AgZnFeF6 (P321)

The starting structure is that of LiMgAlF6 (P321), with Al replaced by Fe, Mg replaced by Zn, and Li replaced by Ag.

VASP relaxed the atoms and the lattice in PBE+U, with PBE PAW potentials (F, Fe_pv, Zn, Ag), a 520 eV cutoff, Gaussian smearing of 0.05 eV, U = 5.3 eV on Fe d and 3×3×5 k-points along the computed cell's own vectors. r2SCAN was run once at that geometry, with no U, from the same starting spins. The spins are collinear and spin–orbit coupling is left out, so no moment has an orbital part. An atom's moment is the part within a sphere round it, so the atoms' moments needn't add up to the cell's. In a test, such moments on V to Ni lay typically 0.2 to 0.4 μB from measured ordered moments. In a test, a search of spin orders like the one below ended with antiparallel spins for three in four known antiferromagnets, and with parallel ones for seven in eight ferromagnets.

Computing times, on virtual CPUs of a shared Intel Xeon server
Method | k-points | Work | Runs | Total CPU time
PBE+U (VASP) | 3×3×5 | 1 cell of 27 atoms, relaxed | 5 | 4 h
r2SCAN (VASP) | 3×3×5 | 1 cell of 27 atoms, fixed geometry | 1 | 2.9 h
A total includes any relaxation, mostly from another method's geometry, and further runs for band edges, spin states, other properties or references, whose cells and meshes can differ.

The PBE+U formation energy is against the pure elements, each relaxed by the same method but with no U on Fe. It includes the fitted corrections of Wang et al. (2021) that the Materials Project uses: −0.462 eV for each F and −2.256 eV for each Fe. In a test on known compounds, such values lay typically 0.05 eV per atom from measured enthalpies, and over 0.18 in one case of ten. It doesn't show whether the crystal is stable against other compounds.

The crystal is trigonal (P321). Its 27-atom cell in fractional coordinates:
a, b, c = 9.255, 9.255, 4.952 Å; α, β, γ = 90°, 90°, 120°
F 0.0745 0.2054 0.212
F 0.1309 0.9255 0.212
F 0.7946 0.8691 0.212
F 0.8691 0.7946 0.788
F 0.9255 0.1309 0.788
F 0.2054 0.0745 0.788
F 0.4239 0.8652 0.2567
F 0.4413 0.5761 0.2567
F 0.1348 0.5587 0.2567
F 0.5587 0.1348 0.7433
F 0.5761 0.4413 0.7433
F 0.8652 0.4239 0.7433
F 0.2021 0.4728 0.7357
F 0.2707 0.7979 0.7357
F 0.5272 0.7293 0.7357
F 0.7293 0.5272 0.2643
F 0.7979 0.2707 0.2643
F 0.4728 0.2021 0.2643
Fe 0 0 0
Fe 0.3333 0.6667 0.4972
Fe 0.6667 0.3333 0.5028
Zn 0.64 0.64 0
Zn 0 0.36 0
Zn 0.36 0 0
Ag 0.3038 0.3038 0.5
Ag 0 0.6962 0.5
Ag 0.6962 0 0.5

Spin moments in μB, in the same order of atoms:
PBE+U: 0.08 0.08 0.08 0.08 0.08 0.08 0.07 0.07 0.07 −0.07 −0.07 −0.07 0.08 0.08 0.08 −0.08 −0.08 −0.08 4.40 4.42 −4.42 0.00 0.00 0.00 0.01 0.01 0.01
r2SCAN: 0.10 0.10 0.10 0.10 0.10 0.10 0.09 0.09 0.09 −0.09 −0.09 −0.09 0.10 0.10 0.10 −0.10 −0.10 −0.10 4.25 4.27 −4.27 0.00 0.00 0.00 0.02 0.02 0.02

Net spin moment of the 27-atom cell: PBE+U gives 5.00 μB, r2SCAN gives 4.99 μB
Formation energy: PBE+U gives −2.288 eV/atom
Volume: PBE+U gives 13.60 Å³ per atom

In PBE+U the state given has antiparallel spins that don't cancel, and a gap at the computed k-points. Its spins started with sizes of 5 μB on Fe. The crystal was first relaxed from a start with parallel spins, and two other patterns of signs were then tried at that geometry. The lower lay 1 meV per atom of Fe below the first state, so it was relaxed in its turn and is the one given. The first had parallel spins, with a net moment of 15.00 μB for this cell. So small a difference leaves the true order open. The relaxation kept the symmetry of the atoms and their starting spins. Any distortions of under 0.02 Å were then averaged out.